Relaxed structures: PtRuNi2Si4

Superlattices of PtRuNi2Si4 and PtRuNi2Ge4 were built with (010) interfaces. Each has n planes of Si and then n of Ge, and n was varied. Indices refer to the conventional cell of the ordered crystal (Pm). Each stands free: its atoms and lattice relaxed, so the two kinds of layer share one in-plane lattice. The two pure crystals are given unstrained, in the same structure.

PtRuNi2Si2Ge2 (Pm), 1 + 1 superlattice, relaxed in PBE (VASP):
{"group": "Pm", "cell": {"a": 5.535, "b": 3.286, "c": 6.239, "beta": 90.38}, "sites": [["Ge", "1b", 0.2004, 0.5, 0.5704], ["Ge", "1b", 0.6733, 0.5, 0.9222], ["Ni", "1a", 0.4983, 0, 0.6859], ["Ni", "1b", 0.5049, 0.5, 0.3002], ["Pt", "1b", 0.9985, 0.5, 0.2036], ["Ru", "1a", 0.9996, 0, 0.8065], ["Si", "1a", 0.3176, 0, 0.0707], ["Si", "1a", 0.8074, 0, 0.4406]]}

PtRuNi2Si2Ge2 (Pm), 1 + 1 superlattice, relaxed in PBEsol (SIESTA):
{"group": "Pm", "cell": {"a": 5.508, "b": 3.248, "c": 6.18, "beta": 90.47}, "sites": [["Ge", "1b", 0.1996, 0.5, 0.5701], ["Ge", "1b", 0.6711, 0.5, 0.9219], ["Ni", "1a", 0.4969, 0, 0.6843], ["Ni", "1b", 0.5067, 0.5, 0.303], ["Pt", "1b", 0, 0.5, 0.2014], ["Ru", "1a", 0.9986, 0, 0.8076], ["Si", "1a", 0.3202, 0, 0.071], ["Si", "1a", 0.807, 0, 0.4407]]}

PtRuNi2Si2Ge2 (P1), 2 + 2 superlattice, relaxed in PBE (VASP):
16
Lattice="0.0354 -5.5163 -0.0021 -6.2454 -0.0089 0.0116 0.0119 -0.0025 -6.5795" pbc="T T T"
Ni -1.842 -2.785 -5.131
Pt -1.196 -5.518 -5.049
Ge -5.63 -3.754 -4.928
Ge -3.589 -1.17 -4.907
Ge -2.677 -4.391 -3.308
Ge -0.484 -1.791 -3.284
Ru -4.992 -5.508 -3.174
Ni -4.332 -2.719 -3.071
Si -5.804 -3.777 -1.612
Si -3.499 -1.038 -1.63
Pt -1.259 -0.004 -1.555
Ni -1.893 -2.776 -1.478
Ni -4.303 -2.728 -0.167
Ru -4.966 -5.511 -0.077
Si -2.769 -4.468 -0.008
Si -0.338 -1.795 -0.025

PtRuNi2Si2Ge2 (P1), 2 + 2 superlattice, relaxed in PBEsol (SIESTA):
16
Lattice="0.0347 -5.4834 -0.0037 -6.1872 -0.0092 0.0141 0.0146 -0.0043 -6.5053" pbc="T T T"
Ni -1.833 -2.778 -5.083
Pt -1.206 -0.009 -4.99
Ge -5.564 -3.722 -4.87
Ge -3.556 -1.166 -4.849
Ge -2.653 -4.36 -3.273
Ge -0.487 -1.798 -3.249
Ru -4.955 -5.473 -3.136
Ni -4.285 -2.696 -3.027
Si -5.757 -3.74 -1.593
Si -3.461 -1.026 -1.612
Ni -1.885 -2.766 -1.452
Pt -1.238 -0.01 -1.537
Ni -4.251 -2.705 -0.171
Ru -4.926 -5.475 -0.077
Si -2.748 -4.446 -0.006
Si -0.328 -1.797 -0.023

PtRuNi2Ge4 (Pm), relaxed in PBE (VASP):
{"group": "Pm", "cell": {"a": 5.439, "b": 3.544, "c": 6.245, "beta": 90.12}, "sites": [["Ge", "1a", 0.2008, 0, 0.568], ["Ge", "1a", 0.6796, 0, 0.9205], ["Ge", "1b", 0.3117, 0.5, 0.0954], ["Ge", "1b", 0.7986, 0.5, 0.4189], ["Ni", "1a", 0.509, 0, 0.2975], ["Ni", "1b", 0.4966, 0.5, 0.701], ["Pt", "1b", 0.0017, 0.5, 0.8005], ["Ru", "1a", 0.0019, 0, 0.1982]]}

PtRuNi2Ge4 (Pm), relaxed in PBEsol (SIESTA) (doubtful: it relaxed to a cell whose proportions differ from the given one's by over 8%):
{"group": "Pm", "cell": {"a": 5.584, "b": 3.331, "c": 6.238, "beta": 90.59}, "sites": [["Ge", "1a", 0.1996, 0, 0.5616], ["Ge", "1a", 0.6753, 0, 0.9265], ["Ge", "1b", 0.3184, 0.5, 0.0858], ["Ge", "1b", 0.7996, 0.5, 0.4279], ["Ni", "1a", 0.5084, 0, 0.3091], ["Ni", "1b", 0.4966, 0.5, 0.6925], ["Pt", "1b", 0.0012, 0.5, 0.8025], ["Ru", "1a", 0.0011, 0, 0.1942]]}
